Relaxed structures: CoCuAl2

Films of CoCuAl2 were cut with (010) or (100) faces. Each has the bulk's composition, and bare surfaces. Indices refer to the conventional cell of the ordered crystal (Pmn21). The in-plane lattice was held at the bulk's, and all atoms relaxed.

The (010) surface of CoCuAl2 (Pmn21), 9.4 Å film, relaxed in PBEsol (Quantum ESPRESSO):
16
Lattice="5.0136 0 0 0 4.1233 0 0 0 21.1884" pbc="T T F"
Al 0.859 2.062 6.426
Cu 3.308 2.062 6.747
Al 4.505 0 7.506
Co 2.002 0 7.593
Al 1.691 2.062 8.858
Co 4.166 2.062 9.056
Cu 0.511 0 9.795
Al 3.012 0 9.915
Al 0.506 2.062 11.274
Cu 3.018 2.062 11.393
Co 1.659 0 12.132
Al 4.198 0 12.33
Co 4.509 2.062 13.595
Al 1.998 2.062 13.683
Cu 0.801 0 14.441
Al 3.366 0 14.762
